Relaxed structures: Ca2Cu6P5

One point defect at a time was put into Ca2Cu6P5: P vacancy (site 1 of 3); P vacancy (site 3 of 3). The perfect cell has 26 atoms. Its lattice was held, and the atoms relaxed.

A neutral P vacancy (site 1 of 3) in Ca2Cu6P5 (I4/mmm), 26-atom cell, relaxed in r2SCAN (VASP):
25
Lattice="-3.9912 3.9912 0 -3.9912 -3.9912 0 1.9956 1.9956 12.2257" pbc="T T T"
P -1.996 -1.996 0.011
P -1.996 1.996 0.012
Cu -3.998 -2.011 1.315
Cu -6.002 -0.007 1.315
Cu -1.98 0.007 1.315
Cu -3.984 2.011 1.315
P -3.991 0 2.593
P 0 0 2.608
Ca -1.996 -1.996 3.586
Ca -1.996 1.996 3.696
P -3.991 0 4.909
P 0 0 4.922
Cu -3.918 -1.993 6.042
Cu -1.999 -0.074 6.042
Cu -5.984 0.074 6.042
Cu -4.065 1.993 6.042
P -1.996 -1.996 7.458
Ca -3.991 0 8.604
Ca 0 0 8.603
P -1.996 1.996 9.48
P -1.996 -1.996 9.744
Cu -1.996 0.089 10.916
Cu -3.902 1.995 10.916
Cu -0.089 1.996 10.916
Cu -1.995 3.902 10.916

A neutral P vacancy (site 1 of 3) in Ca2Cu6P5 (I4/mmm), 26-atom cell, relaxed in PBEsol (VASP):
25
Lattice="-3.9569 3.9569 0 -3.9569 -3.9569 0 1.9784 1.9784 12.1565" pbc="T T T"
P -1.978 1.978 0.012
Cu -3.955 -1.991 1.316
Cu -5.948 0.002 1.316
Cu -1.966 -0.002 1.316
Cu -3.959 1.991 1.316
P -3.957 0 2.571
P 0 0 2.585
Ca -1.978 -1.978 3.608
Ca -1.978 1.978 3.678
P -3.957 0 4.875
P 0 0 4.884
Cu -3.937 -1.977 6.03
Cu -5.934 0.02 6.03
Cu -1.98 -0.02 6.03
Cu -3.977 1.977 6.03
P -1.978 -1.978 7.388
Ca -3.957 0 8.537
Ca 0 0 8.541
P -1.978 1.978 9.417
P -1.978 -1.978 9.679
Cu -1.983 0.081 10.843
Cu -3.875 1.974 10.843
Cu -0.081 1.983 10.843
Cu -1.974 3.875 10.843
P 0 0 12.152

A neutral P vacancy (site 3 of 3) in Ca2Cu6P5 (I4/mmm), 26-atom cell, relaxed in r2SCAN (VASP):
25
Lattice="-3.9912 3.9912 0 -3.9912 -3.9912 0 1.9956 1.9956 12.2257" pbc="T T T"
Cu -3.994 -2.036 1.321
Cu -6.027 -0.003 1.321
Cu -1.955 0.003 1.321
Cu -3.988 2.036 1.321
P -3.991 0 2.501
P 0 0 2.582
Ca -1.996 -1.996 3.703
Ca -1.996 1.996 3.699
P -3.991 0 4.775
P 0 0 4.82
Cu -2.002 0.061 6.111
Cu -3.93 1.989 6.111
Cu -0.061 2.002 6.111
Cu -1.989 3.93 6.111
P -1.996 -1.996 7.311
P -1.996 1.996 7.524
Ca -3.991 0 8.563
Ca 0 0 8.567
P -1.996 -1.996 9.585
Cu -1.996 0.012 10.985
Cu -3.979 1.995 10.985
Cu -0.012 1.996 10.985
Cu -1.995 3.979 10.985
P -3.991 0 12.109
P 0 0 12.107

A neutral P vacancy (site 3 of 3) in Ca2Cu6P5 (I4/mmm), 26-atom cell, relaxed in PBEsol (VASP):
25
Lattice="-3.9569 3.9569 0 -3.9569 -3.9569 0 1.9784 1.9784 12.1565" pbc="T T T"
Cu -3.96 -2.015 1.3
Cu -5.972 -0.004 1.3
Cu -1.942 0.004 1.3
Cu -3.953 2.015 1.3
P -3.957 0 2.491
P 0 0 2.568
Ca -1.978 -1.978 3.678
Ca -1.978 1.978 3.679
P -3.957 0 4.759
P 0 0 4.801
Cu -1.986 0.054 6.082
Cu -3.903 1.971 6.082
Cu -0.054 1.986 6.082
Cu -1.971 3.903 6.082
P -1.978 -1.978 7.296
P -1.978 1.978 7.488
Ca -3.957 0 8.52
Ca 0 0 8.524
P -1.978 -1.978 9.581
Cu -1.978 0.065 10.891
Cu -3.892 1.979 10.891
Cu -0.065 1.978 10.891
Cu -1.979 3.892 10.891
P -3.957 0 12.057
P 0 0 12.059
